Relaxed structures: MgZn2O3

In MgZn2O3 at 2 GPa, every O atom was replaced by S, Se or Te. Each began in the structure of MgZn2O3, and the atoms and the lattice relaxed at 2 GPa within its symmetry.

MgZn2S3 (P3m1), at 2 GPa, relaxed in PBE (Quantum ESPRESSO):
{"group": "P3m1", "cell": {"a": 3.871, "c": 9.51}, "sites": [["Mg", "1a", 0, 0, 0.9996], ["S", "1a", 0, 0, 0.7425], ["S", "1b", "1/3", "2/3", 0.4165], ["S", "1c", "2/3", "1/3", 0.0916], ["Zn", "1b", "1/3", "2/3", 0.6624], ["Zn", "1c", "2/3", "1/3", 0.3374]]}

MgZn2Se3 (P3m1), at 2 GPa, relaxed in PBE (Quantum ESPRESSO):
{"group": "P3m1", "cell": {"a": 4.062, "c": 9.992}, "sites": [["Mg", "1a", 0, 0, 0.9993], ["Se", "1a", 0, 0, 0.7423], ["Se", "1b", "1/3", "2/3", 0.4166], ["Se", "1c", "2/3", "1/3", 0.0919], ["Zn", "1b", "1/3", "2/3", 0.6622], ["Zn", "1c", "2/3", "1/3", 0.3376]]}

MgZn2Te3 (P3m1), at 2 GPa, relaxed in PBE (Quantum ESPRESSO):
{"group": "P3m1", "cell": {"a": 4.371, "c": 10.786}, "sites": [["Mg", "1a", 0, 0, 0.998], ["Te", "1a", 0, 0, 0.7408], ["Te", "1b", "1/3", "2/3", 0.4168], ["Te", "1c", "2/3", "1/3", 0.094], ["Zn", "1b", "1/3", "2/3", 0.6614], ["Zn", "1c", "2/3", "1/3", 0.339]]}
